Computed properties of La7Sc (P-6m2)

La7Sc was modelled from Gd (P63/mmc) by replacing Gd by Sc, then replacing 87.5% of the Sc by La in an ordered pattern.

Method
r2SCAN: meta-GGA DFT, gave the structure
PBEsol: plane-wave DFT, relaxed for itself
PET-OMat-S: machine-learned potential, relaxed for itself

Computing times, on virtual CPUs of a shared Intel Xeon (Granite Rapids) server
Method | k-points | One run
r2SCAN | 8×7×7 | 3.1 min on 2 CPUs
PBEsol | 8×7×7 | 2.6 min on 1 CPU
PET-OMat-S | n/a | under 1 s on 1 CPU
One run is the wall time to compute the 8-atom cell from scratch, at fixed geometry with those k-points, plus any analysis of its bands, orbitals and charges, which differs between methods.

The density of states is a broadened average over interpolated bands, and can be 20% or more from the value at the Fermi level itself.

Structure
The crystal is hexagonal (P-6m2). Its primitive cell in JSON:
{"lattice_angstrom": [[0.0, -5.9405, 0.0], [3.7359, 0.0, 6.4708], [-7.4718, 0.0, 0.0]], "species": ["La", "La", "La", "La", "La", "La", "La", "Sc"], "fractional": [[0.25, 0.1667, 0.3333], [0.25, 0.1608, 0.8304], [0.25, 0.6696, 0.3392], [0.25, 0.6696, 0.8304], [0.75, 0.3307, 0.1693], [0.75, 0.3307, 0.6614], [0.75, 0.8386, 0.1693], [0.75, 0.8333, 0.6667]]}

Properties
Property | r2SCAN | PBEsol | PET-OMat-S
Formation energy (eV/atom) | 0.040 | 0.047 | 0.055
Volume per atom (Å³) | 35.90 | 32.92 | 35.76
Bulk modulus (GPa) | n/a | 30 | 25
Density of states within 0.4 eV of E_F (states/eV per atom) | 1.69 | 1.68 | n/a
Shear modulus (GPa) | n/a | 16 | 8
Debye temperature from elasticity (K) | n/a | 161 | 120

It has no band gap in r2SCAN, and the states at the Fermi level are mainly La d.

Stability
At 0 K, r2SCAN finds a vibration that is very soft or unstable, though PBEsol finds no imaginary vibration at the zone centre. In r2SCAN it is unstable against its elements.